Relaxed structures: LaTaO4

A uniaxial stress strained LaTaO4 along [010]. Positive strain is tensile. The atoms and the rest of the lattice relaxed, so that the only stress is the imposed one.

LaTaO4 (P21/c), -0.5% uniaxial strain along [010], relaxed in r2SCAN (VASP):
{"group": "P2_1/c", "cell": {"a": 7.687, "b": 5.548, "c": 7.831, "beta": 101.24}, "sites": [["La", "4e", 0.3457, 0.2277, 0.0976], ["O", "4e", 0.0536, 0.0846, 0.7096], ["O", "4e", 0.1683, 0.665, 0.5526], ["O", "4e", 0.335, 0.5088, 0.8635], ["O", "4e", 0.3818, 0.5164, 0.3316], ["Ta", "4e", 0.1669, 0.734, 0.3026]]}

LaTaO4 (P21/c), -0.5% uniaxial strain along [010], relaxed in LDA (VASP):
{"group": "P2_1/c", "cell": {"a": 7.557, "b": 5.465, "c": 7.753, "beta": 100.78}, "sites": [["La", "4e", 0.3469, 0.2293, 0.0979], ["O", "4e", 0.0563, 0.0871, 0.7039], ["O", "4e", 0.1668, 0.6608, 0.554], ["O", "4e", 0.3404, 0.5111, 0.8633], ["O", "4e", 0.3828, 0.5114, 0.3349], ["Ta", "4e", 0.1674, 0.732, 0.3025]]}

LaTaO4 (P21/c), +0.5% uniaxial strain along [010], relaxed in r2SCAN (VASP):
{"group": "P2_1/c", "cell": {"a": 7.662, "b": 5.604, "c": 7.807, "beta": 101.41}, "sites": [["La", "4e", 0.3442, 0.2268, 0.0969], ["O", "4e", 0.0532, 0.0838, 0.7099], ["O", "4e", 0.1677, 0.6646, 0.5518], ["O", "4e", 0.3346, 0.5095, 0.864], ["O", "4e", 0.3822, 0.5179, 0.3305], ["Ta", "4e", 0.1672, 0.7349, 0.3]]}

LaTaO4 (P21/c), +0.5% uniaxial strain along [010], relaxed in LDA (VASP):
{"group": "P2_1/c", "cell": {"a": 7.533, "b": 5.52, "c": 7.729, "beta": 100.93}, "sites": [["La", "4e", 0.3458, 0.2285, 0.0973], ["O", "4e", 0.0557, 0.0856, 0.704], ["O", "4e", 0.166, 0.66, 0.5531], ["O", "4e", 0.34, 0.5119, 0.864], ["O", "4e", 0.3831, 0.5126, 0.3338], ["Ta", "4e", 0.1674, 0.7327, 0.3006]]}

LaTaO4 (P21/c), +1% uniaxial strain along [010], relaxed in r2SCAN (VASP):
{"group": "P2_1/c", "cell": {"a": 7.652, "b": 5.632, "c": 7.796, "beta": 101.47}, "sites": [["La", "4e", 0.3439, 0.2266, 0.0969], ["O", "4e", 0.0531, 0.0832, 0.7102], ["O", "4e", 0.1675, 0.6645, 0.5516], ["O", "4e", 0.3344, 0.5099, 0.8644], ["O", "4e", 0.3824, 0.5185, 0.3302], ["Ta", "4e", 0.1672, 0.7351, 0.2995]]}

LaTaO4 (P21/c), +1% uniaxial strain along [010], relaxed in LDA (VASP):
{"group": "P2_1/c", "cell": {"a": 7.521, "b": 5.547, "c": 7.717, "beta": 100.97}, "sites": [["La", "4e", 0.3452, 0.2283, 0.0971], ["O", "4e", 0.0556, 0.0849, 0.7041], ["O", "4e", 0.1656, 0.6596, 0.5528], ["O", "4e", 0.3397, 0.5123, 0.8643], ["O", "4e", 0.3833, 0.5134, 0.3333], ["Ta", "4e", 0.1675, 0.7329, 0.3001]]}

LaTaO4 (P21/c), +1% uniaxial strain along [010], other dimensions held, relaxed in r2SCAN (VASP):
{"group": "P2_1/c", "cell": {"a": 7.675, "b": 5.632, "c": 7.818, "beta": 101.33}, "sites": [["La", "4e", 0.3448, 0.2264, 0.0973], ["O", "4e", 0.0525, 0.0823, 0.7105], ["O", "4e", 0.1682, 0.6651, 0.5519], ["O", "4e", 0.3338, 0.5095, 0.864], ["O", "4e", 0.3818, 0.5185, 0.3301], ["Ta", "4e", 0.1669, 0.7353, 0.3004]]}

LaTaO4 (P21/c), +1% uniaxial strain along [010], other dimensions held, relaxed in LDA (VASP):
{"group": "P2_1/c", "cell": {"a": 7.544, "b": 5.547, "c": 7.742, "beta": 100.86}, "sites": [["La", "4e", 0.3459, 0.228, 0.0976], ["O", "4e", 0.0552, 0.0846, 0.7049], ["O", "4e", 0.1666, 0.6608, 0.5531], ["O", "4e", 0.3391, 0.5118, 0.864], ["O", "4e", 0.3829, 0.5134, 0.3334], ["Ta", "4e", 0.1674, 0.733, 0.3008]]}
